Relaxed structures: YSc2InN4

Biaxial strain was applied to YSc2InN4 in the (0001) plane. Positive strain is tensile. The atoms and the rest of the lattice relaxed, so that the only stress is the imposed one.

YSc2InN4 (R3m), -0.75% biaxial strain in the (0001) plane, relaxed in PBE (VASP):
{"group": "R3m", "cell": {"a": 3.291, "c": 32.117}, "sites": [["In", "3a", 0, 0, 0.998], ["N", "3a", 0, 0, 0.1286], ["N", "3a", 0, 0, 0.3735], ["N", "3a", 0, 0, 0.6211], ["N", "3a", 0, 0, 0.8756], ["Sc", "3a", 0, 0, 0.2498], ["Sc", "3a", 0, 0, 0.5028], ["Y", "3a", 0, 0, 0.7507]]}

YSc2InN4 (R3m), +0.75% biaxial strain in the (0001) plane, relaxed in PBE (VASP):
{"group": "R3m", "cell": {"a": 3.341, "c": 31.879}, "sites": [["In", "3a", 0, 0, 0.0019], ["N", "3a", 0, 0, 0.1244], ["N", "3a", 0, 0, 0.379], ["N", "3a", 0, 0, 0.6265], ["N", "3a", 0, 0, 0.8716], ["Sc", "3a", 0, 0, 0.4972], ["Sc", "3a", 0, 0, 0.7501], ["Y", "3a", 0, 0, 0.2494]]}

YSc2InN4 (R3m), +1.5% biaxial strain in the (0001) plane, relaxed in PBE (VASP):
{"group": "R3m", "cell": {"a": 3.366, "c": 31.761}, "sites": [["In", "3a", 0, 0, 0.0019], ["N", "3a", 0, 0, 0.1245], ["N", "3a", 0, 0, 0.379], ["N", "3a", 0, 0, 0.6265], ["N", "3a", 0, 0, 0.8717], ["Sc", "3a", 0, 0, 0.4971], ["Sc", "3a", 0, 0, 0.75], ["Y", "3a", 0, 0, 0.2493]]}

YSc2InN4 (R3m), +1.5% biaxial strain in the (0001) plane, other dimensions held, relaxed in PBE (VASP):
{"group": "R3m", "cell": {"a": 3.366, "c": 32.004}, "sites": [["In", "3a", 0, 0, 0.0018], ["N", "3a", 0, 0, 0.1245], ["N", "3a", 0, 0, 0.379], ["N", "3a", 0, 0, 0.6265], ["N", "3a", 0, 0, 0.8717], ["Sc", "3a", 0, 0, 0.4972], ["Sc", "3a", 0, 0, 0.75], ["Y", "3a", 0, 0, 0.2493]]}
